Relaxed structures: SiO2

The amount of Sb in SiO2 was varied, by putting it in place of one Si atom in cells of 27 and 18 atoms. In each cell the atoms and the lattice relaxed.

Sb substituting for Si in SiO2 (P3121), 11.1% Sb, spin-polarized, relaxed in PBEsol (VASP):
27
Lattice="2.3356 -4.4593 5.3477 2.6254 4.693 5.3998 -5.0566 -0.1346 5.4178" pbc="T T T"
Si 1.257 2.333 3.621
O 1.787 0.958 4.296
O -1.156 -1.084 4.735
Sb -2.39 -0.018 5.765
O 0.999 -3.48 6.136
O -1.122 1.522 6.09
O 1.45 -0.851 6.208
Si 1.07 -2.158 7.08
Si -1.227 2.625 7.305
O -0.393 -1.866 7.737
O 2.227 2.698 7.814
O -2.744 2.686 7.894
O -2.884 -2.586 8.21
O 2.18 -2.432 8.229
O -0.258 2.235 8.548
Si -1.435 -2.352 8.893
Si 1.265 2.381 9.08
O -0.954 -3.741 9.569
O 1.659 0.965 9.762
O -1.533 -1.163 9.989
O 3.4 -0.986 10.1
Si -2.516 -0.141 10.777
Si 2.569 0.182 10.851
O -1.135 3.223 11.313
O -1.597 0.702 11.808
O 1.582 -0.421 12
Si -1.441 2.156 12.503

Sb substituting for Si in SiO2 (P3121), 16.7% Sb, spin-polarized, relaxed in PBEsol (VASP):
18
Lattice="2.4668 -4.3424 0.1787 2.4668 4.3424 -0.1787 0 -0.4507 11.4997" pbc="T T T"
Sb 2.221 0 0
O 3.581 1.246 0.638
O 1.878 -0.786 1.835
Si 3.673 2.11 2.034
O 2.191 2.23 2.672
O 2.187 -2.92 3.317
Si 1.154 1.763 3.832
O 1.635 0.422 4.597
O 3.505 -1.375 5.093
Si 2.573 -0.225 5.75
O 3.505 0.924 6.406
O 1.635 -0.873 6.903
Si 1.154 -2.214 7.667
O 2.187 2.469 8.183
O 2.191 -2.68 8.828
Si 3.673 -2.561 9.466
O 1.878 0.336 9.664
O 3.581 -1.696 10.862
